Crystal record: Pb4Hf2V2O13 (Imm2)

The starting structure is that of Pb4Hf2Sb2O13 (Imm2), with Sb replaced by V.

Method
VASP relaxed the atoms and the lattice in PBE+U, with PBE PAW potentials (O, V_pv, Hf_pv, Pb_d), a 520 eV cutoff, Gaussian smearing of 0.05 eV, U = 3.25 eV on V d and 4×4×4 k-points along the computed cell's own vectors. r2SCAN was run once at that geometry, with no U, from the same starting spins. The spins are collinear and spin–orbit coupling is left out, so no moment has an orbital part. An atom's moment is the part within a sphere round it, so the atoms' moments needn't add up to the cell's.

Computing times, on virtual CPUs of a shared Intel Xeon server
Method | k-points | Work | Runs | Total CPU time
PBE+U (VASP) | 4×4×4 | 1 cell of 21 atoms, relaxed | 3 | 75 min
r2SCAN (VASP) | 4×4×4 | 1 cell of 21 atoms, fixed geometry | 1 | 56 min
A total includes any relaxation, mostly from another method's geometry, and further runs for band edges, spin states, other properties or references, whose cells and meshes can differ.

A machine-learned potential finds that the relaxed structure, once disturbed, distorts and gains about 16 meV per atom or more. The PBE+U formation energy is against the pure elements, each relaxed by the same method but with no U on V. It includes the fitted corrections of Wang et al. (2021) that the Materials Project uses: −0.687 eV for each O and −1.700 eV for each V. In a test on known compounds, such values lay typically 0.05 eV per atom from measured enthalpies, and over 0.18 in one case of ten. It doesn't show whether the crystal is stable against other compounds.

Structure
The crystal is orthorhombic (Imm2). Its 21-atom cell in POSCAR format:
Pb4Hf2V2O13
1.0
-3.6961 3.7564 5.3337
3.6961 -3.7564 5.3337
3.6961 3.7564 -5.3337
O V Hf Pb
13 2 2 4
Direct
0.0839 0.0839 0
0.7106 0.7106 0
0.6862 0.0847 0.0201
0.0646 0.666 0.9799
0.0646 0.0847 0.3985
0.6862 0.666 0.6015
0.4263 0.9263 0.5
0.8106 0.3106 0.5
0.81 0.9352 0.4796
0.4556 0.3304 0.5204
0.4556 0.9352 0.1252
0.81 0.3304 0.8748
0.3747 0.3747 0
0.7414 0.9916 0.2502
0.7414 0.4912 0.7498
0.7496 0.9957 0.7539
0.2418 0.9957 0.2461
0.2121 0.4811 0.731
0.7501 0.4811 0.269
0.2499 0.5056 0.2557
0.2499 0.9943 0.7443

Spin moments in μB, in the same order of atoms:
PBE+U: 0.00 0.00 0.00 0.00 0.00 0.00 0.00 0.00 0.00 0.00 0.00 0.00 0.00 0.00 0.00 0.00 0.00 0.00 0.00 0.00 0.00
r2SCAN: 0.00 0.00 0.00 0.00 0.00 0.00 0.00 0.00 0.00 0.00 0.00 0.00 0.00 0.00 0.00 0.00 0.00 0.00 0.00 0.00 0.00

Results
Property | Method and value
Net spin moment of the 21-atom cell | PBE+U gives 0.00 μB, r2SCAN gives 0.00 μB
Formation energy | PBE+U gives −2.512 eV/atom
Volume | PBE+U gives 14.11 Å³ per atom

In PBE+U the state given has no atom with a moment of 0.1 μB or more, and a gap at the computed k-points. Its spins started with sizes of 3 μB on V. The crystal was first relaxed from a start with parallel spins, and one other pattern of signs was then tried at that geometry. That ended with much the same moments as the first. An order that wasn't tried may lie lower. The relaxation kept the symmetry of the atoms and their starting spins. Any distortions of under 0.02 Å were then averaged out.